Cubic Cs3AgCl4 from first principles

This crystal was modelled from KCl (Fm-3m) by replacing K by Rb, then replacing Rb by Cs, then replacing 25% of the Cs by Ag in an ordered pattern.

Structure relaxed by PBEsol in the program GPAW. Relaxed separately: the machine-learned potential MACE-MPA-0.

Computing times, on virtual CPUs of a shared server
Method | k-points | One run
PBEsol (GPAW) | 4×4×4 | 55 s on 2 CPUs
MACE-MPA-0 | n/a | under 1 s on 1 CPU
One run is the wall time to compute the 8-atom cell from scratch, at fixed geometry with those k-points, plus any analysis of its bands, orbitals and charges, which differs between methods.

A machine-learned potential finds that this structure, once disturbed, distorts and gains at least 148 meV per atom.

data_Cs3AgCl4
_symmetry_space_group_name_H-M 'Pm-3m'
_symmetry_Int_Tables_number 221
_cell_length_a 6.619
_cell_length_b 6.619
_cell_length_c 6.619
_cell_angle_alpha 90
_cell_angle_beta 90
_cell_angle_gamma 90
loop_
_atom_site_label
_atom_site_fract_x
_atom_site_fract_y
_atom_site_fract_z
Cl1 0.5 0.5 0.5
Cl2 0 0 0.5
Ag1 0 0 0
Cs1 0 0.5 0.5

Cs has 6 Cl at 3.31 Å; Ag has 6 Cl at 3.31 Å.

At 0 K, PBEsol finds it unstable, with imaginary vibration at the zone centre (down to 130i cm⁻¹).

Property | PBEsol | MACE-MPA-0
Band gap (eV) | 1.73 | n/a
Formation energy (eV/atom) | −1.450 | −1.549
Volume per atom (Å³) | 36.24 | 38.98
Bulk modulus (GPa) | 18 | 12
Harmonic-mean electron mass (m_e) | 0.425 | n/a
Shear modulus (GPa) | 7 | 5
Debye temperature from elasticity (K) | 141 | 116

In PBEsol the gap is direct in this ordered cell; the valence edge is mainly Cl p; the conduction edge is mainly Ag s.